Crystal record: HfZr5Ga2O2 (Amm2)

HfZr5Ga2O2 was derived from Zr3GaO (Cmcm) by replacing 16.7% of the Zr by Hf in an ordered pattern.

The geometry is from r2SCAN (500 eV cutoff) under symmetry constraints. Single-point runs followed with the hybrid HSEsol+SOC. Values from the hybrid HSE06 and PBEsol follow a separate relaxation.

Computing times, on virtual CPUs of a shared AMD EPYC server
Method | k-points | One run
r2SCAN | 9×9×4 | 2.3 min on 1 CPU
PBEsol | 9×9×4 | 81 s on 1 CPU
r2SCAN (second run) | 9×9×4 | 79 s on 1 CPU
HSEsol+SOC | 9×9×4 | 7.7 min on 16 CPUs
HSE06 | 9×9×4 | 1.8 min on 8 CPUs
One run is the wall time to compute the 10-atom cell from scratch, at fixed geometry with those k-points, plus any analysis of its bands, orbitals and charges, which differs between methods.

HSE06 tends to make a metal's bands too wide and its moments too large, so a GGA is often nearer to measurement. HSEsol+SOC tends to make a metal's bands too wide and its moments too large, so a GGA is often nearer to measurement. HSEsol is HSE06's screened hybrid on PBEsol in place of PBE. The density of states is a broadened average over interpolated bands, and can be 20% or more from the value at the Fermi level itself.

data_HfZr5Ga2O2
_symmetry_space_group_name_H-M 'Amm2'
_symmetry_Int_Tables_number 38
_cell_length_a 8.678
_cell_length_b 3.454
_cell_length_c 11.234
_cell_angle_alpha 90
_cell_angle_beta 90
_cell_angle_gamma 90
loop_
_atom_site_label
_atom_site_fract_x
_atom_site_fract_y
_atom_site_fract_z
O1 0.2533 0 0.0004
Ga1 0.5 0 0.7441
Ga2 0 0 0.2541
Hf1 0.5 0 0.0543
Zr1 0 0 0.9462
Zr2 0.3019 0 0.3673
Zr3 0.1992 0 0.6329

Property | r2SCAN | HSE06 | PBEsol | HSEsol+SOC
Formation energy (eV/atom) | −1.491 | −1.431 | −1.444 | n/a
Volume per atom (Å³) | 16.84 | 16.73 | 16.43 | n/a
Density of states within 0.4 eV of E_F (states/eV per atom) | 0.52 | 0.41 | 0.56 | 0.41

It has no band gap in r2SCAN, and the states at the Fermi level are mainly Zr d. It has none in HSEsol+SOC or HSE06 either.